Relaxed structures from a DFT study of interstitial Mo in MgF2 (P42/mnm)

They can include metastable forms and reference structures, such as a clean host or a free molecule. Learned potentials proposed many of the starting structures, and made any amorphous part.

A periodic cell (F52Mg26Mo, charge +3, atomic moments summing to 2.8 μB), relaxed in r2SCAN:
79
Lattice="9.2388 0 -3.0447 0 4.6194 -9.1341 4.6194 9.2388 0" pbc="T T T"
F 10.501 13.115 -10.8
F 10.266 8.551 -10.666
F 8.247 9.96 -10.651
Mg 11.543 11.289 -10.698
Mg 6.969 7.223 -10.618
F 8.011 5.397 -10.514
Mg 9.435 4.641 -9.22
F 10.581 6.194 -9.203
F 3.317 7.831 -9.154
F 7.965 12.132 -9.15
F 12.481 12.413 -9.184
Mo 2.331 4.629 -9.136
Mg 6.527 4.598 -9.078
F 1.313 6.378 -9.121
F 5.956 6.358 -9.138
F 8.007 7.81 -9.094
Mg 4.637 9.256 -9.136
Mg 9.304 9.252 -9.091
F 5.957 10.681 -9.117
F 10.585 10.729 -9.113
F 8.091 5.39 -7.828
F 1.167 3.766 -7.653
F 5.697 3.756 -7.608
F 3.47 5.501 -7.645
Mg 6.987 7.117 -7.558
F 10.309 8.441 -7.573
F 5.669 8.509 -7.58
F 3.67 9.988 -7.557
F 12.942 10.066 -7.561
Mg 2.374 7.218 -7.546
F 8.334 9.985 -7.538
Mg 6.967 11.293 -7.537
Mg 11.566 11.393 -7.545
F 3.289 3.138 -6.15
F 7.913 3.19 -6.17
Mg 4.61 4.638 -6.168
Mg 9.177 4.676 -6.168
F 5.963 6.125 -6.176
F 10.502 6.138 -6.163
F 3.359 7.813 -6.023
F 8.011 7.754 -6.019
Mg 4.688 9.227 -6.013
Mg 9.336 9.216 -6.014
F 5.946 10.712 -6.021
F 10.601 10.702 -6.011
Mg 2.327 2.326 -4.568
Mg 6.946 2.499 -4.637
F 0.973 3.819 -4.604
F 5.57 3.825 -4.622
F 10.179 3.908 -4.643
F 3.627 5.483 -4.642
F 8.203 5.451 -4.61
Mg 11.526 6.776 -4.624
Mg 6.912 6.924 -4.581
Mg 2.362 6.968 -4.556
F 12.815 10.136 -4.572
F 5.646 8.408 -4.495
F 8.302 10.072 -4.533
F 10.421 8.502 -4.353
F 3.329 3.181 -3.117
F 7.928 3.163 -3.069
Mg 9.208 4.642 -3.091
Mg 4.587 4.666 -3.125
F 5.917 6.08 -3.112
F 10.507 6.082 -3.089
Mg 11.985 9.293 -3.102
F 1.364 1.515 -2.986
F 6.031 1.479 -2.998
F 12.557 7.534 -3.044
F 7.933 7.697 -2.98
F 3.31 7.767 -2.961
Mg 4.662 9.254 -2.97
Mg 9.077 9.25 -2.961
Mg 2.308 2.601 -1.602
F 5.604 3.904 -1.58
F 3.604 5.383 -1.558
Mg 6.902 6.677 -1.589
F 3.487 0.888 -1.483
F 5.802 8.392 -1.494

A periodic cell (F52Mg26Mo, charge +5, atomic moments summing to 1 μB), relaxed in r2SCAN:
79
Lattice="9.2388 0 -3.0447 0 4.6194 -9.1341 4.6194 9.2388 0" pbc="T T T"
F 10.478 13.102 -10.806
F 10.252 8.492 -10.725
Mg 11.542 11.274 -10.693
Mg 6.973 7.211 -10.636
F 8.318 9.967 -10.599
F 8.016 5.372 -10.517
F 10.658 6.13 -9.29
Mo 2.314 4.561 -9.152
Mg 9.407 4.652 -9.161
F 1.321 6.191 -9.16
F 5.922 6.375 -9.162
F 3.33 7.719 -9.171
F 12.488 12.406 -9.201
Mg 6.55 4.615 -9.101
F 8.025 7.774 -9.114
Mg 4.632 9.24 -9.136
Mg 9.363 9.175 -9.095
F 10.575 10.706 -9.126
F 5.958 10.773 -9.114
F 8.002 12.264 -9.056
F 3.411 5.354 -7.849
F 8.072 5.39 -7.826
F 1.215 3.817 -7.746
F 5.664 3.767 -7.651
Mg 6.989 7.123 -7.578
F 10.36 8.373 -7.597
F 5.741 8.603 -7.596
F 3.603 9.881 -7.582
F 8.397 9.934 -7.565
F 12.873 10.061 -7.622
Mg 11.524 11.405 -7.559
Mg 2.412 7.293 -7.508
Mg 6.975 11.111 -7.471
F 3.266 3.104 -6.204
F 7.892 3.182 -6.18
Mg 9.129 4.691 -6.152
F 5.914 6.129 -6.218
F 10.507 6.109 -6.157
Mg 4.694 4.537 -6.109
F 3.453 7.712 -6.009
F 8.006 7.734 -6.028
Mg 4.67 9.224 -6.021
Mg 9.382 9.16 -6.03
F 10.606 10.678 -6.009
F 5.86 10.761 -6
F 3.593 5.366 -4.68
Mg 2.321 2.299 -4.561
Mg 6.974 2.458 -4.632
F 0.983 3.82 -4.574
F 5.608 3.787 -4.579
F 10.127 3.896 -4.63
F 8.152 5.474 -4.573
Mg 11.531 6.739 -4.62
Mg 6.859 6.95 -4.621
F 8.274 10.007 -4.551
Mg 2.394 6.895 -4.545
F 5.644 8.469 -4.49
F 12.833 10.092 -4.547
F 10.423 8.463 -4.359
F 5.756 6.135 -3.21
F 3.396 3.072 -3.107
F 7.945 3.152 -3.069
Mg 4.56 4.616 -3.144
Mg 9.194 4.658 -3.096
F 10.503 6.08 -3.086
Mg 4.549 9.311 -3.059
Mg 11.938 9.26 -3.091
F 6.013 1.468 -2.983
F 12.584 7.511 -3.041
Mg 9.071 9.143 -3.016
F 1.374 1.472 -2.926
F 3.345 7.724 -2.949
F 7.795 7.673 -2.862
Mg 6.809 6.369 -1.697
Mg 2.281 2.675 -1.641
F 5.743 4.073 -1.575
F 3.565 5.283 -1.554
F 3.418 0.732 -1.393
F 5.791 8.484 -1.308

A periodic cell (F52Mg26Mo, charge +5, net moment 1 μB), relaxed in HSE06:
79
Lattice="9.2388 0 -3.0447 0 4.6194 -9.1341 4.6194 9.2388 0" pbc="T T T"
F 10.474 13.101 -10.808
F 10.247 8.492 -10.724
Mg 11.542 11.273 -10.697
Mg 6.972 7.21 -10.632
F 8.319 9.968 -10.6
F 8.021 5.371 -10.517
F 10.661 6.136 -9.29
Mo 2.313 4.567 -9.152
Mg 9.414 4.661 -9.162
F 1.323 6.183 -9.156
F 5.916 6.369 -9.16
F 3.324 7.721 -9.171
F 12.49 12.411 -9.204
Mg 6.545 4.613 -9.104
F 8.021 7.776 -9.111
Mg 4.631 9.239 -9.136
Mg 9.364 9.175 -9.092
F 10.578 10.708 -9.129
F 5.963 10.767 -9.113
F 7.997 12.276 -9.066
F 3.397 5.353 -7.868
F 1.228 3.831 -7.764
F 8.074 5.391 -7.831
F 5.662 3.765 -7.654
Mg 6.985 7.124 -7.576
F 10.358 8.373 -7.592
F 5.729 8.592 -7.598
F 3.609 9.888 -7.583
F 8.4 9.939 -7.563
F 12.88 10.066 -7.623
Mg 11.524 11.403 -7.56
Mg 2.409 7.306 -7.506
Mg 6.982 11.117 -7.475
F 3.268 3.105 -6.203
F 7.892 3.178 -6.178
Mg 9.128 4.692 -6.155
F 5.91 6.127 -6.218
F 10.509 6.107 -6.157
Mg 4.7 4.532 -6.106
F 3.449 7.715 -6.01
F 8.002 7.737 -6.028
Mg 4.674 9.222 -6.022
Mg 9.381 9.16 -6.026
F 10.606 10.68 -6.01
F 5.869 10.759 -6.008
F 3.597 5.369 -4.684
Mg 2.321 2.298 -4.563
Mg 6.975 2.458 -4.629
F 0.981 3.818 -4.58
F 5.604 3.781 -4.577
F 10.123 3.893 -4.631
F 8.153 5.475 -4.578
Mg 11.533 6.736 -4.621
Mg 6.858 6.949 -4.623
Mg 2.395 6.897 -4.541
F 5.641 8.469 -4.486
F 8.275 10.008 -4.545
F 12.835 10.093 -4.545
F 10.421 8.46 -4.354
F 5.763 6.131 -3.203
F 3.39 3.071 -3.106
F 7.943 3.148 -3.065
Mg 4.556 4.617 -3.144
Mg 9.189 4.659 -3.098
F 10.504 6.077 -3.088
Mg 4.547 9.315 -3.059
Mg 11.945 9.258 -3.09
F 6.011 1.461 -2.981
F 12.588 7.511 -3.042
Mg 9.065 9.136 -3.017
F 1.375 1.475 -2.927
F 3.347 7.726 -2.948
F 7.796 7.67 -2.865
Mg 6.814 6.371 -1.692
Mg 2.279 2.68 -1.641
F 5.731 4.059 -1.576
F 3.57 5.285 -1.553
F 3.409 0.723 -1.375
F 5.806 8.483 -1.289

A periodic cell (F52Mg26Mo, charge +4, net moment 2 μB), relaxed in HSE06:
79
Lattice="9.2388 0 -3.0447 0 4.6194 -9.1341 4.6194 9.2388 0" pbc="T T T"
F 10.492 13.117 -10.801
F 10.254 8.547 -10.692
Mg 11.541 11.286 -10.699
Mg 6.971 7.225 -10.616
F 8.259 9.965 -10.624
F 8.021 5.394 -10.515
Mg 9.421 4.671 -9.19
F 10.622 6.178 -9.238
F 3.325 7.791 -9.163
F 12.494 12.42 -9.195
Mo 2.327 4.638 -9.135
Mg 6.539 4.604 -9.087
F 1.318 6.322 -9.127
F 5.938 6.357 -9.14
F 8.014 7.799 -9.094
Mg 9.331 9.224 -9.09
Mg 4.637 9.256 -9.136
F 5.949 10.721 -9.108
F 10.582 10.731 -9.119
F 7.954 12.191 -9.144
F 3.427 5.434 -7.761
F 8.087 5.398 -7.826
F 1.21 3.858 -7.746
F 5.682 3.765 -7.626
Mg 6.984 7.126 -7.56
F 10.337 8.421 -7.58
F 5.69 8.542 -7.585
F 3.644 9.954 -7.568
F 12.926 10.078 -7.584
Mg 11.55 11.401 -7.55
Mg 2.377 7.271 -7.539
F 8.37 9.972 -7.548
Mg 6.992 11.228 -7.525
F 3.271 3.149 -6.184
F 7.906 3.192 -6.173
Mg 9.154 4.696 -6.163
F 5.936 6.135 -6.187
F 10.51 6.135 -6.164
Mg 4.658 4.597 -6.134
F 3.398 7.776 -6.028
F 8.003 7.757 -6.018
Mg 4.687 9.234 -6.019
Mg 9.359 9.196 -6.019
F 5.921 10.748 -6.03
F 10.606 10.7 -6.008
F 3.631 5.449 -4.654
Mg 2.327 2.327 -4.569
Mg 6.962 2.491 -4.632
F 0.977 3.83 -4.599
F 5.587 3.814 -4.598
F 10.143 3.92 -4.634
F 8.176 5.47 -4.601
Mg 11.529 6.766 -4.621
Mg 6.887 6.942 -4.589
F 12.831 10.127 -4.555
Mg 2.387 6.95 -4.548
F 5.643 8.443 -4.483
F 8.297 10.062 -4.538
F 10.426 8.494 -4.356
F 3.353 3.144 -3.107
F 7.93 3.161 -3.063
Mg 4.588 4.658 -3.118
Mg 9.182 4.668 -3.091
F 5.876 6.116 -3.108
F 10.499 6.093 -3.088
Mg 11.973 9.288 -3.095
F 1.384 1.505 -2.954
F 6.018 1.472 -2.987
F 12.575 7.534 -3.042
Mg 9.092 9.221 -2.992
Mg 4.616 9.296 -3.003
F 7.891 7.715 -2.943
F 3.338 7.757 -2.95
Mg 2.283 2.664 -1.612
F 5.63 3.937 -1.569
F 3.584 5.349 -1.552
Mg 6.898 6.62 -1.598
F 3.445 0.796 -1.391
F 5.847 8.458 -1.375

A periodic cell (F52Mg26Mo, charge +3, net moment 3 μB), relaxed in HSE06:
79
Lattice="9.2388 0 -3.0447 0 4.6194 -9.1341 4.6194 9.2388 0" pbc="T T T"
F 10.499 13.115 -10.798
F 10.262 8.547 -10.667
Mg 11.543 11.288 -10.7
Mg 6.969 7.223 -10.616
F 8.25 9.964 -10.649
F 8.014 5.397 -10.518
Mg 9.442 4.645 -9.225
F 10.582 6.197 -9.202
F 3.314 7.833 -9.154
F 12.485 12.414 -9.187
Mo 2.333 4.628 -9.136
Mg 6.527 4.597 -9.079
F 1.31 6.368 -9.122
F 5.952 6.355 -9.136
F 8.003 7.814 -9.094
Mg 4.637 9.256 -9.136
Mg 9.307 9.25 -9.09
F 5.959 10.678 -9.117
F 10.589 10.73 -9.114
F 7.965 12.144 -9.15
F 8.094 5.393 -7.833
F 1.175 3.777 -7.668
F 3.462 5.492 -7.66
F 5.696 3.754 -7.614
Mg 6.987 7.119 -7.558
F 10.308 8.442 -7.569
F 5.667 8.508 -7.579
F 3.673 9.991 -7.557
F 12.946 10.068 -7.559
Mg 2.372 7.215 -7.549
F 8.336 9.988 -7.539
Mg 6.969 11.295 -7.54
Mg 11.567 11.391 -7.544
F 7.912 3.189 -6.169
Mg 4.609 4.636 -6.173
Mg 9.178 4.675 -6.171
F 5.96 6.127 -6.179
F 10.505 6.137 -6.163
F 3.287 3.137 -6.15
F 3.357 7.812 -6.028
F 8.008 7.755 -6.019
Mg 4.689 9.227 -6.01
Mg 9.335 9.217 -6.011
F 5.948 10.714 -6.025
F 10.601 10.702 -6.012
Mg 2.327 2.327 -4.569
Mg 6.945 2.501 -4.637
F 0.973 3.821 -4.609
F 5.567 3.824 -4.623
F 10.176 3.904 -4.643
F 8.205 5.45 -4.613
F 3.629 5.485 -4.646
Mg 11.526 6.773 -4.624
Mg 6.912 6.921 -4.582
Mg 2.362 6.971 -4.555
F 12.817 10.138 -4.567
F 5.645 8.407 -4.491
F 8.301 10.071 -4.528
F 10.419 8.499 -4.349
F 3.326 3.178 -3.113
F 7.924 3.162 -3.067
Mg 9.205 4.643 -3.092
Mg 4.586 4.666 -3.127
F 5.918 6.081 -3.108
F 10.51 6.078 -3.088
Mg 11.985 9.294 -3.102
F 1.367 1.517 -2.987
F 6.027 1.479 -2.995
F 12.561 7.537 -3.045
F 7.931 7.695 -2.98
F 3.314 7.766 -2.958
Mg 9.07 9.247 -2.956
Mg 4.665 9.256 -2.964
Mg 2.306 2.598 -1.599
F 5.601 3.901 -1.58
F 3.607 5.384 -1.558
Mg 6.903 6.678 -1.586
F 3.478 0.877 -1.469
F 5.811 8.401 -1.478

A periodic cell (F52Mg26Mo, charge +2, net moment 2 μB), relaxed in HSE06:
79
Lattice="9.2388 0 -3.0447 0 4.6194 -9.1341 4.6194 9.2388 0" pbc="T T T"
F 8.286 10.027 -10.663
Mg 11.544 11.461 -10.651
F 10.214 12.954 -10.725
F 8.268 5.525 -10.574
Mg 6.938 7.018 -10.649
F 10.196 8.451 -10.637
F 10.656 6.045 -9.194
F 12.463 12.463 -9.159
Mg 5.017 4.537 -9.132
Mo 2.309 4.627 -9.127
Mg 9.246 4.643 -9.086
F 6.029 6.112 -9.127
F 1.159 6.344 -9.132
F 3.245 7.81 -9.13
F 7.881 7.842 -9.127
Mg 4.622 9.24 -9.127
Mg 9.266 9.236 -9.102
F 5.999 10.67 -9.124
F 10.604 10.694 -9.099
F 8.085 12.133 -9.123
F 0.996 3.749 -7.688
F 3.625 5.492 -7.693
F 8.3 5.535 -7.618
Mg 6.967 6.987 -7.591
F 10.213 8.331 -7.612
F 5.571 8.383 -7.61
F 8.326 10.026 -7.563
F 3.694 10.089 -7.591
F 12.957 10.134 -7.613
Mg 11.596 11.523 -7.585
F 5.6 3.732 -7.534
Mg 2.32 7.143 -7.529
Mg 6.95 11.324 -7.536
F 3.21 3.196 -6.152
F 7.858 3.21 -6.077
Mg 4.624 4.608 -6.051
Mg 9.188 4.663 -6.098
F 10.605 6.04 -6.107
F 5.96 6.067 -6.121
F 7.877 7.82 -6.058
Mg 4.644 9.222 -6.064
Mg 9.294 9.196 -6.067
F 10.624 10.649 -6.088
F 3.29 7.818 -6.03
F 5.979 10.649 -6.038
Mg 2.312 2.31 -4.56
Mg 6.886 2.336 -4.58
F 0.922 3.728 -4.561
F 5.525 3.726 -4.552
F 10.157 3.833 -4.602
F 3.669 5.492 -4.584
F 8.269 5.528 -4.553
Mg 6.917 6.942 -4.583
Mg 11.515 6.872 -4.574
F 8.322 10.131 -4.559
F 12.882 10.127 -4.631
Mg 2.326 6.917 -4.537
F 10.182 8.324 -4.546
F 5.574 8.367 -4.536
F 3.264 3.21 -3.082
F 7.877 3.166 -3.066
Mg 4.599 4.637 -3.056
Mg 9.216 4.623 -3.063
F 5.953 6.042 -3.09
Mg 9.236 9.216 -3.079
Mg 4.619 9.252 -3.069
Mg 8.846 0.083 -3.034
F 1.414 1.425 -2.969
F 6.019 1.397 -3.005
F 10.601 6.017 -3.038
F 12.453 7.747 -3.038
F 3.284 7.792 -2.999
F 7.826 7.814 -2.97
Mg 2.293 2.534 -1.584
Mg 6.923 6.715 -1.592
F 5.55 3.771 -1.529
F 3.672 5.477 -1.511
F 3.628 0.871 -1.432
F 5.618 8.368 -1.427

A periodic cell (F52Mg26Mo, charge +1, net moment 1 μB), relaxed in HSE06:
79
Lattice="9.2388 0 -3.0447 0 4.6194 -9.1341 4.6194 9.2388 0" pbc="T T T"
F 10.347 12.983 -10.794
F 8.262 9.981 -10.712
Mg 11.595 11.476 -10.669
Mg 6.908 7.01 -10.647
F 10.242 8.506 -10.604
F 8.155 5.503 -10.521
F 8.246 12.156 -9.4
Mg 4.988 4.476 -9.204
Mo 2.325 4.624 -9.133
Mg 9.225 4.664 -9.072
F 5.989 6.096 -9.115
F 10.602 6.09 -9.109
F 3.227 7.802 -9.132
F 7.869 7.843 -9.123
Mg 4.632 9.243 -9.136
Mg 9.241 9.278 -9.119
F 6.037 10.684 -9.14
F 10.626 10.708 -9.12
F 12.486 12.442 -9.134
F 1.018 6.33 -8.87
F 5.592 3.739 -7.558
F 0.896 3.835 -7.624
F 3.601 5.549 -7.586
F 8.294 5.523 -7.58
Mg 11.556 6.946 -7.582
Mg 6.95 6.966 -7.602
F 5.566 8.37 -7.618
F 10.19 8.371 -7.614
F 3.724 10.105 -7.606
F 8.322 10.125 -7.593
F 12.976 10.133 -7.608
Mg 6.952 11.487 -7.59
Mg 11.601 11.525 -7.594
Mg 2.294 7.096 -7.515
F 3.23 3.214 -6.108
F 7.872 3.203 -6.085
Mg 4.61 4.64 -6.078
Mg 9.236 4.63 -6.086
F 10.626 6.036 -6.093
F 5.981 6.061 -6.113
F 7.877 7.83 -6.089
Mg 4.665 9.237 -6.075
Mg 9.266 9.237 -6.095
F 6.002 10.679 -6.089
F 10.631 10.663 -6.097
F 3.278 7.847 -6.029
Mg 2.322 2.314 -4.569
Mg 6.902 2.342 -4.588
F 0.933 3.734 -4.561
F 5.527 3.734 -4.574
F 10.181 3.742 -4.589
F 3.67 5.508 -4.573
F 8.313 5.495 -4.567
Mg 6.947 6.921 -4.6
Mg 11.553 6.901 -4.58
F 10.209 8.344 -4.601
F 5.594 8.358 -4.564
F 8.331 10.133 -4.575
F 12.91 10.128 -4.624
F 7.877 3.159 -3.062
Mg 4.599 4.63 -3.063
Mg 9.262 4.589 -3.063
F 5.986 6.019 -3.108
F 10.634 6.023 -3.059
F 7.901 7.777 -3.072
F 12.514 7.772 -3.067
Mg 4.654 9.227 -3.059
Mg 9.277 9.202 -3.109
Mg 8.893 0.153 -2.977
F 1.414 1.414 -3.029
F 6.016 1.424 -3.048
F 3.262 3.188 -3.048
F 3.283 7.805 -3.024
Mg 6.97 6.771 -1.621
F 5.664 8.317 -1.552
F 3.748 0.793 -1.514
Mg 2.312 2.38 -1.548
F 5.54 3.762 -1.531
F 3.698 5.497 -1.519

A periodic cell (F52Mg26Mo), relaxed in HSE06:
79
Lattice="9.2388 0 -3.0447 0 4.6194 -9.1341 4.6194 9.2388 0" pbc="T T T"
F 10.394 13.019 -10.794
Mg 6.9 6.989 -10.652
F 8.242 9.95 -10.728
Mg 11.601 11.497 -10.664
F 10.263 8.538 -10.588
F 8.1 5.461 -10.519
F 8.284 12.187 -9.569
Mg 4.918 4.504 -9.223
Mo 2.327 4.625 -9.14
Mg 9.217 4.693 -9.058
F 5.966 6.104 -9.111
F 7.867 7.832 -9.12
F 3.21 7.873 -9.127
Mg 4.632 9.244 -9.136
Mg 9.223 9.295 -9.124
F 6.053 10.616 -9.145
F 10.626 10.717 -9.122
F 12.489 12.44 -9.111
F 10.558 6.145 -9.05
F 0.971 6.292 -8.685
F 5.592 3.755 -7.58
F 8.282 5.515 -7.552
Mg 6.933 6.957 -7.602
Mg 11.553 6.963 -7.576
F 5.548 8.355 -7.607
F 10.174 8.398 -7.607
F 3.736 10.13 -7.601
F 12.973 10.142 -7.598
F 8.31 10.175 -7.613
Mg 11.589 11.538 -7.595
Mg 6.932 11.59 -7.631
F 0.887 3.856 -7.516
Mg 2.311 7.095 -7.515
F 3.553 5.592 -7.439
F 3.258 3.183 -6.06
F 7.877 3.195 -6.081
Mg 4.587 4.638 -6.087
Mg 9.263 4.604 -6.072
F 5.992 6.045 -6.106
F 10.634 6.032 -6.078
F 7.87 7.833 -6.104
Mg 4.668 9.259 -6.071
Mg 9.241 9.263 -6.11
F 6.016 10.689 -6.113
F 10.625 10.672 -6.101
F 3.257 7.896 -6.009
Mg 2.323 2.314 -4.57
Mg 6.914 2.329 -4.586
F 0.94 3.75 -4.555
F 5.531 3.726 -4.584
F 10.192 3.689 -4.569
F 3.67 5.515 -4.551
F 8.33 5.468 -4.575
Mg 6.951 6.904 -4.605
Mg 11.57 6.91 -4.58
F 5.595 8.352 -4.586
F 10.22 8.351 -4.63
F 8.325 10.117 -4.583
F 12.91 10.113 -4.603
F 1.388 1.445 -3.081
F 6.013 1.425 -3.07
F 7.876 3.15 -3.058
Mg 4.597 4.608 -3.066
Mg 9.28 4.57 -3.058
F 6.008 5.971 -3.129
F 10.637 6.033 -3.063
F 7.945 7.721 -3.129
F 12.532 7.763 -3.071
Mg 9.286 9.174 -3.125
Mg 8.959 0.126 -2.959
F 3.249 3.179 -3.027
F 3.273 7.823 -3.032
Mg 4.678 9.23 -3.049
F 5.712 8.276 -1.694
F 3.758 0.773 -1.623
Mg 6.954 6.773 -1.623
Mg 2.336 2.277 -1.51
F 5.529 3.737 -1.535
F 3.717 5.513 -1.531

A periodic cell (F52Mg26Mo, charge -1, net moment 5 μB), relaxed in HSE06:
79
Lattice="9.2388 0 -3.0447 0 4.6194 -9.1341 4.6194 9.2388 0" pbc="T T T"
F 10.575 13.063 -11.018
F 8.349 5.493 -10.693
Mg 7.005 6.965 -10.689
F 8.226 10.034 -10.744
Mg 11.859 11.56 -10.737
F 10.131 8.444 -10.619
F 8.737 12.169 -9.686
Mg 5.554 4.194 -9.215
Mg 4.628 9.153 -9.175
F 6.034 10.506 -9.171
F 10.754 10.671 -9.161
Mg 9.231 4.636 -9.145
F 6.123 6.012 -9.149
F 10.549 6.102 -9.071
F 3.198 7.822 -9.141
F 7.848 7.871 -9.128
Mg 9.187 9.388 -9.144
F 7.408 3.513 -8.956
Mo 2.891 4.531 -8.706
F 12.983 10.204 -7.656
F 8.338 5.572 -7.61
Mg 2.21 7.043 -7.567
Mg 6.95 6.953 -7.591
Mg 11.483 6.989 -7.604
F 5.528 8.276 -7.614
F 10.075 8.419 -7.62
F 3.721 9.992 -7.641
F 8.267 10.24 -7.606
Mg 6.572 11.515 -7.524
Mg 11.539 11.475 -7.518
F 5.51 3.645 -7.376
F 3.878 5.962 -7.235
F 4.722 12.269 -7.178
F 7.857 3.205 -6.062
Mg 9.211 4.654 -6.106
F 6.121 5.974 -6.05
F 10.593 6.062 -6.12
F 7.808 7.876 -6.076
F 12.374 7.894 -6.131
Mg 4.616 9.157 -6.09
Mg 9.171 9.289 -6.099
F 3.156 3.248 -5.962
Mg 4.578 4.662 -5.99
F 3.077 7.985 -6.014
F 6.071 10.455 -5.967
F 10.64 10.61 -6.044
F 0.839 3.697 -4.566
F 10.21 3.859 -4.64
F 8.353 5.56 -4.571
Mg 11.524 6.931 -4.609
F 5.467 8.258 -4.577
F 10.12 8.336 -4.621
F 12.906 10.114 -4.608
F 8.334 10.182 -4.558
Mg 2.283 2.305 -4.535
Mg 6.943 2.316 -4.549
F 5.533 3.725 -4.533
F 3.696 5.601 -4.493
Mg 6.933 6.929 -4.539
F 12.594 7.765 -3.231
F 1.348 1.433 -3.053
F 6.024 1.473 -3.06
F 7.886 3.228 -3.085
F 3.198 3.275 -3.078
Mg 9.28 4.645 -3.07
F 7.867 7.851 -3.089
Mg 4.573 9.254 -3.094
Mg 9.256 9.266 -3.081
Mg 4.632 4.637 -3.033
F 6.046 5.993 -3.045
F 10.701 6.037 -3.028
F 5.459 8.245 -1.762
F 3.701 0.995 -1.672
Mg 2.293 2.39 -1.576
F 5.529 3.661 -1.547
F 3.686 5.485 -1.535
Mg 6.963 6.956 -1.501
F 1.097 1.78 -0.159
Mg 4.715 9.184 -0.069

A periodic cell (F52Mg26Mo, charge -2, net moment 2 μB), relaxed in HSE06:
79
Lattice="9.2388 0 -3.0447 0 4.6194 -9.1341 4.6194 9.2388 0" pbc="T T T"
F 10.452 13.031 -10.94
F 8.342 5.497 -10.721
Mg 7.006 6.941 -10.686
F 8.264 10.07 -10.74
Mg 11.835 11.59 -10.664
F 10.141 8.407 -10.628
F 8.646 12.164 -9.469
Mg 9.415 4.639 -9.282
F 1.306 6.335 -9.233
F 3.219 7.851 -9.154
Mg 4.64 9.143 -9.165
Mg 4.715 13.679 -9.188
Mg 5.386 4.272 -9.127
F 6.124 6.044 -9.145
F 7.851 7.881 -9.14
Mg 9.188 9.386 -9.14
F 6.049 10.433 -9.15
F 10.757 10.631 -9.147
Mo 2.69 4.587 -9.012
F 10.539 6.215 -9.007
F 7.291 3.558 -8.936
F 3.664 9.949 -7.665
F 13.005 10.241 -7.654
F 8.375 5.569 -7.645
Mg 6.973 6.938 -7.595
Mg 11.499 7.032 -7.582
F 5.542 8.269 -7.6
F 10.078 8.428 -7.608
F 8.294 10.229 -7.59
Mg 6.6 11.676 -7.588
Mg 2.264 6.991 -7.533
Mg 11.524 11.507 -7.53
F 5.491 3.628 -7.31
F 3.882 5.945 -7.297
F 4.555 12.155 -7.146
F 7.873 3.208 -6.063
Mg 9.221 4.652 -6.143
F 10.624 6.04 -6.112
F 7.823 7.87 -6.072
F 12.303 7.968 -6.122
Mg 4.635 9.207 -6.114
Mg 9.175 9.302 -6.102
Mg 4.531 4.683 -6.02
F 6.129 5.974 -6.047
F 3.124 7.995 -5.992
F 6.1 10.5 -6.021
F 10.683 10.59 -6.03
F 3.214 3.23 -5.928
Mg 2.293 2.293 -4.556
Mg 6.966 2.322 -4.551
F 0.864 3.688 -4.59
F 10.187 3.814 -4.639
F 8.378 5.561 -4.588
Mg 11.52 6.923 -4.601
F 5.487 8.291 -4.591
F 10.097 8.316 -4.618
F 12.99 10.156 -4.578
F 5.541 3.723 -4.54
F 3.717 5.639 -4.486
Mg 6.94 6.928 -4.534
F 8.341 10.169 -4.548
F 12.484 7.799 -3.204
F 6.059 1.438 -3.082
F 7.897 3.231 -3.074
F 3.193 3.303 -3.099
Mg 9.288 4.65 -3.062
F 6.103 5.933 -3.064
F 7.854 7.849 -3.065
Mg 9.263 9.245 -3.076
Mg 4.578 9.266 -3.091
F 1.388 1.423 -3.044
Mg 4.651 4.641 -3.046
F 10.691 6.027 -3.032
F 5.266 8.027 -1.857
F 3.771 1.058 -1.699
Mg 2.346 2.424 -1.583
F 5.522 3.639 -1.566
F 3.701 5.494 -1.544
Mg 6.91 6.955 -1.444

A periodic cell (F52Mg26Mo, charge +6), relaxed in HSE06:
79
Lattice="9.2388 0 -3.0447 0 4.6194 -9.1341 4.6194 9.2388 0" pbc="T T T"
F 10.23 8.457 -10.757
F 10.462 13.108 -10.818
Mg 11.552 11.275 -10.687
Mg 6.974 7.216 -10.64
F 8.352 10.006 -10.569
F 8.025 5.376 -10.503
F 10.684 6.13 -9.326
Mo 2.318 4.544 -9.15
F 1.341 6.085 -9.177
F 5.896 6.406 -9.162
F 3.331 7.671 -9.172
F 12.489 12.427 -9.202
Mg 6.54 4.637 -9.116
Mg 9.394 4.701 -9.091
F 8.01 7.79 -9.113
Mg 9.397 9.15 -9.106
Mg 4.629 9.243 -9.137
F 10.601 10.69 -9.133
F 5.968 10.825 -9.109
F 8.011 12.351 -9.102
F 3.367 5.347 -7.875
F 1.206 3.906 -7.846
F 8.048 5.412 -7.814
F 5.628 3.772 -7.691
Mg 6.977 7.143 -7.576
F 10.395 8.338 -7.619
F 5.822 8.741 -7.573
F 3.569 9.811 -7.584
F 8.486 9.936 -7.579
F 12.849 10.066 -7.591
Mg 11.506 11.417 -7.557
Mg 2.452 7.382 -7.457
Mg 6.918 10.844 -7.406
F 3.198 3.055 -6.299
F 7.873 3.198 -6.184
F 5.878 6.149 -6.24
Mg 4.699 4.494 -6.118
Mg 9.083 4.726 -6.131
F 10.506 6.11 -6.141
F 3.509 7.682 -5.966
F 8.005 7.744 -6.037
Mg 9.436 9.13 -6.046
Mg 4.639 9.24 -5.975
F 10.624 10.671 -5.997
F 5.759 10.822 -5.956
F 3.566 5.303 -4.711
Mg 2.319 2.305 -4.567
Mg 6.992 2.452 -4.625
F 5.62 3.778 -4.597
F 10.065 3.911 -4.618
F 8.119 5.507 -4.55
Mg 11.548 6.723 -4.615
Mg 6.831 6.978 -4.637
F 8.267 9.987 -4.587
F 0.988 3.848 -4.536
Mg 2.419 6.865 -4.52
F 5.66 8.528 -4.47
F 12.87 10.091 -4.508
F 10.446 8.447 -4.366
Mg 4.566 4.608 -3.186
F 5.696 6.165 -3.247
F 3.469 3.023 -3.142
F 7.931 3.176 -3.06
Mg 9.173 4.692 -3.086
F 10.52 6.078 -3.081
Mg 9.069 9.084 -3.084
Mg 11.943 9.248 -3.079
F 6.016 1.46 -2.979
F 12.612 7.495 -3.034
Mg 4.544 9.343 -3.045
F 1.425 1.503 -2.862
F 3.375 7.706 -2.928
F 7.766 7.658 -2.836
Mg 2.31 2.857 -1.693
Mg 6.766 6.237 -1.744
F 5.789 4.158 -1.576
F 3.51 5.176 -1.567
F 3.404 0.66 -1.299
F 5.848 8.467 -1.286
